Relaxed structures: Nb2TiSe6

In a sheet of Nb2TiSe6, one Se atom in 18 (next to 1 Nb and 2 Ti) was replaced by P, Cl or As. All runs used one cell of 27 atoms, in which the atoms and the in-plane lattice relaxed.

A sheet of Nb2TiSe6, relaxed in r2SCAN:
27
Lattice="1.9861 -10.36 0 8.0284 6.9094 0 0 0 16.4124" pbc="T T F"
Se 2.634 -8.446 6.643
Se 5.352 -6.134 6.555
Se 1.972 -4.992 6.643
Se 8.034 -3.83 6.619
Se 4.69 -2.681 6.555
Se 1.31 -1.539 6.643
Se 7.372 -0.377 6.619
Se 4.028 0.772 6.555
Se 6.71 3.077 6.619
Ti 1.324 -6.907 8.206
Nb 7.312 -5.759 8.216
Nb 4.026 -4.598 8.196
Ti 0.662 -3.453 8.206
Nb 6.65 -2.305 8.216
Nb 3.364 -1.145 8.196
Ti 0 0 8.206
Nb 5.988 1.148 8.216
Nb 2.702 2.308 8.196
Se 3.304 -6.527 9.793
Se 2.642 -3.074 9.793
Se 8.705 -1.911 9.769
Se 1.98 0.38 9.793
Se 8.043 1.542 9.769
Se 7.381 4.995 9.769
Se 5.986 -4.223 9.857
Se 5.324 -0.769 9.857
Se 4.662 2.684 9.857

A sheet of Nb2TiSe6, relaxed in PBEsol:
27
Lattice="1.9383 -10.1107 0 7.8186 6.74 0 0 0 16.4124" pbc="T T F"
Se 5.205 -5.99 6.515
Se 4.559 -2.62 6.515
Se 3.913 0.75 6.515
Se 2.566 -8.243 6.62
Se 1.92 -4.873 6.62
Se 7.828 -3.741 6.593
Se 1.273 -1.503 6.62
Se 7.182 -0.37 6.593
Se 6.536 3 6.593
Ti 1.292 -6.74 8.206
Nb 7.108 -5.626 8.213
Nb 3.941 -4.486 8.199
Ti 0.646 -3.37 8.206
Nb 6.462 -2.255 8.213
Nb 3.295 -1.115 8.199
Ti 0 0 8.206
Nb 5.816 1.115 8.213
Nb 2.649 2.255 8.199
Se 3.221 -6.371 9.819
Se 2.575 -3 9.819
Se 8.483 -1.868 9.793
Se 1.929 0.37 9.819
Se 7.837 1.502 9.793
Se 7.191 4.873 9.793
Se 5.844 -4.121 9.898
Se 5.198 -0.751 9.898
Se 4.552 2.62 9.898

A sheet of Nb2TiSe6, relaxed in r2SCAN+rVV10:
27
Lattice="1.9725 -10.2891 0 7.9725 6.862 0 0 0 16.4124" pbc="T T F"
Se 5.312 -6.093 6.541
Se 4.655 -2.663 6.541
Se 3.997 0.766 6.541
Se 2.615 -8.388 6.637
Se 1.958 -4.958 6.637
Se 7.979 -3.804 6.612
Se 1.3 -1.529 6.637
Se 7.321 -0.374 6.612
Se 6.664 3.055 6.612
Ti 1.315 -6.859 8.206
Nb 7.254 -5.721 8.215
Nb 4.006 -4.566 8.198
Ti 0.657 -3.43 8.206
Nb 6.596 -2.291 8.215
Nb 3.349 -1.136 8.198
Ti 0 0 8.206
Nb 5.939 1.138 8.215
Nb 2.691 2.294 8.198
Se 3.281 -6.482 9.8
Se 2.624 -3.053 9.8
Se 8.645 -1.898 9.776
Se 1.966 0.377 9.8
Se 7.987 1.531 9.776
Se 7.33 4.961 9.776
Se 5.948 -4.193 9.871
Se 5.29 -0.764 9.871
Se 4.633 2.666 9.871

P substituting for Se (next to 1 Nb and 2 Ti) in a sheet of Nb2TiSe6, 1 in 18, relaxed in r2SCAN:
27
Lattice="1.9857 -10.3581 0 8.0372 6.9102 0 0 0 16.4124" pbc="T T F"
Se 6.721 3.078 6.54
Se 5.364 -6.134 6.591
Se 1.972 -5.003 6.631
Se 8.046 -3.846 6.625
Se 4.676 -2.683 6.581
Se 1.306 -1.528 6.631
Se 7.377 -0.356 6.625
Se 4.039 0.778 6.591
P 2.658 -8.439 6.72
Ti 1.985 -10.352 8.168
Nb 4.467 -8.093 8.157
Ti 1.325 -6.912 8.168
Nb 4.08 -4.606 8.209
Ti 0.712 -3.443 8.173
Nb 6.753 -2.285 8.174
Nb 3.411 -1.117 8.209
Nb 5.98 1.342 8.256
Nb 5.39 4.418 8.256
Se 3.283 -6.534 9.812
Se 5.991 -4.237 9.82
Se 2.621 -3.077 9.77
Se 8.672 -1.917 9.784
Se 5.323 -0.753 9.82
Se 1.958 0.38 9.812
Se 8.079 1.528 9.753
Se 7.41 5.021 9.753
Se 4.644 2.68 9.938

P substituting for Se (next to 1 Nb and 2 Ti) in a sheet of Nb2TiSe6, 1 in 18, relaxed in PBEsol:
27
Lattice="1.939 -10.1146 0 7.8011 6.7387 0 0 0 16.4124" pbc="T T F"
Se 5.204 -5.996 6.527
Se 4.564 -2.62 6.538
Se 3.91 0.752 6.527
Se 1.912 -4.893 6.606
Se 7.84 -3.732 6.584
Se 1.26 -1.489 6.606
Se 7.197 -0.376 6.584
Se 6.521 2.998 6.579
P 2.561 -8.248 6.728
Ti 1.956 -10.077 8.206
Nb 4.438 -7.888 8.159
Ti 1.322 -6.772 8.206
Nb 3.918 -4.503 8.184
Ti 0.661 -3.369 8.195
Nb 6.514 -2.247 8.208
Nb 3.267 -1.111 8.184
Nb 5.829 1.13 8.219
Nb 5.188 4.477 8.219
Se 3.215 -6.37 9.846
Se 2.564 -3.004 9.812
Se 8.453 -1.875 9.835
Se 1.924 0.364 9.846
Se 7.839 1.495 9.791
Se 7.189 4.882 9.791
Se 5.821 -4.127 9.867
Se 5.175 -0.756 9.867
Se 4.517 2.614 9.856

P substituting for Se (next to 1 Nb and 2 Ti) in a sheet of Nb2TiSe6, 1 in 18, relaxed in r2SCAN+rVV10:
27
Lattice="1.9738 -10.2958 0 7.9858 6.868 0 0 0 16.4124" pbc="T T F"
Se 6.677 3.059 6.541
Se 5.331 -6.097 6.575
Se 1.958 -4.974 6.625
Se 8 -3.819 6.619
Se 4.651 -2.666 6.578
Se 1.296 -1.519 6.625
Se 7.336 -0.357 6.619
Se 4.014 0.773 6.575
P 2.642 -8.389 6.715
Ti 1.976 -10.284 8.174
Nb 4.454 -8.041 8.158
Ti 1.322 -6.874 8.174
Nb 4.047 -4.588 8.205
Ti 0.703 -3.423 8.178
Nb 6.703 -2.273 8.183
Nb 3.379 -1.104 8.205
Nb 5.942 1.309 8.249
Nb 5.347 4.413 8.249
Se 3.266 -6.496 9.823
Se 5.951 -4.212 9.828
Se 2.606 -3.058 9.776
Se 8.622 -1.905 9.794
Se 5.287 -0.75 9.828
Se 1.948 0.38 9.823
Se 8.027 1.519 9.76
Se 7.362 4.989 9.76
Se 4.617 2.664 9.929

Cl substituting for Se (next to 1 Nb and 2 Ti) in a sheet of Nb2TiSe6, 1 in 18, relaxed in r2SCAN:
27
Lattice="1.9957 -10.41 0 8.0206 6.9339 0 0 0 16.4124" pbc="T T F"
Se 5.344 -6.2 6.404
Se 4.002 0.796 6.404
Se 8.031 -3.9 6.616
Se 4.609 -2.714 6.627
Se 7.35 -0.346 6.616
Se 6.737 3.09 6.584
Se 1.991 -5.054 6.678
Se 1.311 -1.508 6.678
Cl 2.68 -8.48 6.918
Nb 6.553 -2.341 8.091
Nb 4.104 -4.932 8.217
Ti 9.867 -3.597 8.243
Ti 0.784 -3.447 8.244
Nb 3.32 -0.84 8.217
Ti 9.168 0.051 8.243
Nb 5.835 1.306 8.177
Nb 3.038 2.381 8.246
Nb 5.239 4.414 8.177
Se 2.737 -3.073 9.671
Se 8.687 -1.932 9.712
Se 3.337 -6.636 9.819
Se 6.019 -4.24 9.784
Se 5.355 -0.775 9.784
Se 1.977 0.459 9.819
Se 8.014 1.564 9.769
Se 7.359 4.981 9.769
Se 4.783 2.716 10.058

Cl substituting for Se (next to 1 Nb and 2 Ti) in a sheet of Nb2TiSe6, 1 in 18, relaxed in PBEsol:
27
Lattice="1.942 -10.1303 0 7.8128 6.7491 0 0 0 16.4124" pbc="T T F"
Se 5.224 -6.041 6.397
Se 3.914 0.791 6.397
Se 6.562 3.008 6.528
Se 1.928 -4.905 6.633
Se 7.824 -3.785 6.58
Se 4.494 -2.639 6.602
Se 1.272 -1.483 6.633
Se 7.165 -0.344 6.58
Cl 2.603 -8.253 6.901
Nb 3.992 -4.768 8.2
Ti 9.619 -3.492 8.228
Ti 0.73 -3.361 8.23
Nb 6.385 -2.277 8.151
Nb 3.241 -0.847 8.2
Ti 8.941 0.048 8.228
Nb 5.749 1.25 8.178
Nb 2.903 2.307 8.243
Nb 5.157 4.341 8.178
Se 2.636 -2.996 9.708
Se 3.235 -6.459 9.84
Se 5.855 -4.14 9.837
Se 8.471 -1.877 9.759
Se 5.204 -0.742 9.837
Se 1.912 0.444 9.84
Se 7.805 1.52 9.809
Se 7.167 4.851 9.809
Se 4.639 2.64 10.041

Cl substituting for Se (next to 1 Nb and 2 Ti) in a sheet of Nb2TiSe6, 1 in 18, relaxed in r2SCAN+rVV10:
27
Lattice="1.9842 -10.3503 0 7.9724 6.8937 0 0 0 16.4124" pbc="T T F"
Se 5.314 -6.165 6.4
Se 3.98 0.793 6.4
Se 7.985 -3.877 6.611
Se 4.581 -2.699 6.619
Se 7.308 -0.345 6.611
Se 6.698 3.072 6.574
Se 1.979 -5.025 6.669
Se 1.303 -1.5 6.669
Cl 2.666 -8.431 6.914
Nb 6.513 -2.328 8.099
Nb 4.077 -4.9 8.215
Ti 9.813 -3.573 8.242
Ti 0.77 -3.429 8.239
Nb 3.299 -0.84 8.215
Ti 9.118 0.049 8.242
Nb 5.808 1.295 8.179
Nb 3.012 2.366 8.246
Nb 5.214 4.395 8.179
Se 2.716 -3.056 9.675
Se 8.638 -1.921 9.721
Se 3.314 -6.598 9.827
Se 5.984 -4.216 9.792
Se 5.323 -0.77 9.792
Se 1.962 0.455 9.827
Se 7.967 1.554 9.775
Se 7.315 4.953 9.775
Se 4.752 2.7 10.06

As substituting for Se (next to 1 Nb and 2 Ti) in a sheet of Nb2TiSe6, 1 in 18, relaxed in r2SCAN:
27
Lattice="1.9878 -10.369 0 8.025 6.9135 0 0 0 16.4124" pbc="T T F"
As 2.68 -8.445 6.569
Se 5.358 -6.132 6.584
Se 1.97 -5.003 6.637
Se 8.045 -3.846 6.631
Se 4.681 -2.686 6.589
Se 1.306 -1.536 6.637
Se 7.377 -0.364 6.631
Se 4.035 0.766 6.584
Se 6.708 3.078 6.551
Nb 4.49 -8.098 8.176
Nb 4.072 -4.609 8.211
Ti 0.713 -3.447 8.189
Nb 6.748 -2.29 8.194
Nb 3.404 -1.124 8.211
Ti 9.332 0.019 8.189
Nb 5.957 1.324 8.247
Nb 5.361 4.429 8.247
Ti 8.015 6.89 8.189
Se 3.282 -6.544 9.813
Se 5.987 -4.244 9.825
Se 2.624 -3.08 9.782
Se 8.677 -1.92 9.787
Se 5.319 -0.755 9.825
Se 1.954 0.381 9.813
Se 8.061 1.534 9.763
Se 7.394 5.013 9.763
Se 4.64 2.681 9.927

As substituting for Se (next to 1 Nb and 2 Ti) in a sheet of Nb2TiSe6, 1 in 18, relaxed in PBEsol:
27
Lattice="1.9418 -10.1288 0 7.7992 6.7457 0 0 0 16.4124" pbc="T T F"
Se 5.195 -5.999 6.527
Se 4.565 -2.625 6.549
Se 3.903 0.743 6.527
As 2.586 -8.255 6.563
Se 1.915 -4.896 6.615
Se 7.843 -3.739 6.592
Se 1.263 -1.495 6.615
Se 7.198 -0.378 6.592
Se 6.514 2.999 6.582
Nb 4.455 -7.897 8.187
Ti 1.3 -6.751 8.222
Nb 3.933 -4.506 8.194
Ti 0.671 -3.372 8.202
Nb 6.526 -2.249 8.214
Nb 3.282 -1.112 8.194
Ti 0.006 0.001 8.222
Nb 5.805 1.145 8.216
Nb 5.17 4.459 8.216
Se 3.212 -6.384 9.847
Se 2.566 -3.009 9.817
Se 8.459 -1.879 9.831
Se 1.918 0.367 9.847
Se 7.833 1.497 9.792
Se 7.184 4.882 9.792
Se 5.827 -4.136 9.871
Se 5.178 -0.755 9.871
Se 4.525 2.618 9.87

As substituting for Se (next to 1 Nb and 2 Ti) in a sheet of Nb2TiSe6, 1 in 18, relaxed in r2SCAN+rVV10:
27
Lattice="1.9767 -10.3109 0 7.9774 6.8743 0 0 0 16.4124" pbc="T T F"
Se 6.67 3.06 6.544
As 2.664 -8.398 6.566
Se 5.323 -6.098 6.575
Se 1.96 -4.976 6.633
Se 7.999 -3.824 6.624
Se 4.652 -2.671 6.582
Se 1.299 -1.526 6.633
Se 7.335 -0.363 6.624
Se 4.008 0.76 6.575
Nb 4.478 -8.05 8.18
Nb 4.051 -4.587 8.213
Ti 0.708 -3.427 8.187
Nb 6.7 -2.279 8.192
Nb 3.385 -1.114 8.213
Ti 9.28 0.016 8.192
Nb 5.923 1.311 8.243
Nb 5.329 4.409 8.243
Ti 7.969 6.854 8.192
Se 3.263 -6.508 9.822
Se 5.954 -4.22 9.835
Se 2.607 -3.064 9.786
Se 8.627 -1.91 9.792
Se 5.289 -0.751 9.835
Se 1.943 0.379 9.822
Se 8.012 1.525 9.768
Se 7.349 4.983 9.768
Se 4.608 2.665 9.93
